Relaxed structures: ZrP2

Films of ZrP2 with (010) faces were cut to different thicknesses. Each has the bulk's composition, and bare surfaces. The in-plane lattice was held at the bulk's, and all atoms relaxed.

The (010) surface of ZrP2 (Pnma), 3.5 Å film, relaxed in PBE (VASP):
12
Lattice="8.8026 0 0 0 6.5037 0 0 0 14.7603" pbc="T T F"
P 5.16 1.694 6.291
P 8.043 4.946 6.291
P 1.41 2.109 6.399
P 2.992 5.36 6.399
Zr 7.621 2.256 6.844
Zr 5.583 5.508 6.844
Zr 3.22 0.996 7.917
Zr 1.182 4.248 7.917
P 5.811 1.143 8.361
P 7.393 4.395 8.361
P 0.759 1.558 8.469
P 3.642 4.81 8.469

The (010) surface of ZrP2 (Pnma), 5.3 Å film, relaxed in PBE (VASP):
18
Lattice="8.8026 0 0 0 6.5037 0 0 0 16.5207" pbc="T T F"
P 5.124 1.86 6.299
P 8.08 5.112 6.299
P 1.415 2.235 6.565
P 2.987 5.487 6.565
Zr 7.699 2.501 6.75
Zr 5.505 5.753 6.75
P 0.583 0.989 8.26
Zr 3.227 1.251 8.26
P 5.959 1.303 8.26
P 3.819 4.241 8.26
Zr 1.174 4.503 8.26
P 7.245 4.555 8.26
Zr 7.699 2.501 9.771
Zr 5.505 5.753 9.771
P 1.415 2.235 9.956
P 2.987 5.487 9.956
P 5.124 1.86 10.222
P 8.08 5.112 10.222

The (010) surface of ZrP2 (Pnma), 7.0 Å film, relaxed in PBE (VASP):
24
Lattice="8.8026 0 0 0 6.5037 0 0 0 18.281" pbc="T T F"
P 4.898 2.874 6.283
P 8.306 6.126 6.283
P 1.163 2.429 6.538
P 3.238 5.681 6.538
Zr 7.313 2.018 6.78
Zr 5.891 5.27 6.78
P 0.454 0.89 8.03
P 3.948 4.142 8.03
Zr 3.176 1.434 8.085
Zr 1.225 4.686 8.085
P 5.796 0.706 8.514
P 7.408 3.958 8.514
P 1.395 2.546 9.767
P 3.007 5.798 9.767
Zr 7.577 1.818 10.196
Zr 5.627 5.07 10.196
P 4.855 2.361 10.251
P 8.349 5.613 10.251
Zr 2.912 1.234 11.501
Zr 1.49 4.486 11.501
P 5.564 0.823 11.743
P 7.64 4.075 11.743
P 0.497 0.377 11.998
P 3.905 3.629 11.998
